Relaxed structures: Ti2NbN3

One point defect at a time was put into Ti2NbN3: N vacancy (site 2 of 2); Nb vacancy. The perfect cell has 30 atoms. Its lattice was held, and the atoms relaxed.

A neutral N vacancy (site 2 of 2) in Ti2NbN3 (Immm), 30-atom cell, relaxed in PBE (Quantum ESPRESSO):
29
Lattice="-4.5541 -2.1557 -4.5838 -4.5541 -2.1557 4.5838 -6.0721 4.3114 0" pbc="T T T"
Nb -10.596 2.148 -4.551
Ti -9.108 0 -3.076
Ti -6.06 0.009 -3.075
N -6.072 -2.156 -2.988
N -9.1 2.168 -2.976
N -10.62 0.011 -1.587
N -7.596 -0.011 -1.587
N -4.537 0.012 -1.612
Ti -7.571 -2.191 -1.493
Ti -4.574 -2.12 -1.493
Ti -7.585 2.087 -1.523
N -12.133 -2.158 0
N -9.12 -2.159 -0.016
N -6.072 -2.156 0.032
Nb -12.166 0.002 -0.019
Nb -9.108 0 0.037
Nb -6.05 -0.002 -0.019
Nb -3.067 0.008 0.033
N -9.096 2.159 -0.016
N -6.083 2.158 0
Ti -7.655 -2.155 1.456
Ti -7.602 2.147 1.509
Ti -10.561 2.155 1.456
N -10.65 0.019 1.604
N -7.566 -0.019 1.604
N -4.562 -0.013 1.608
N -9.125 2.144 2.971
Ti -9.108 0 3.087
Ti -6.077 0.069 3.061
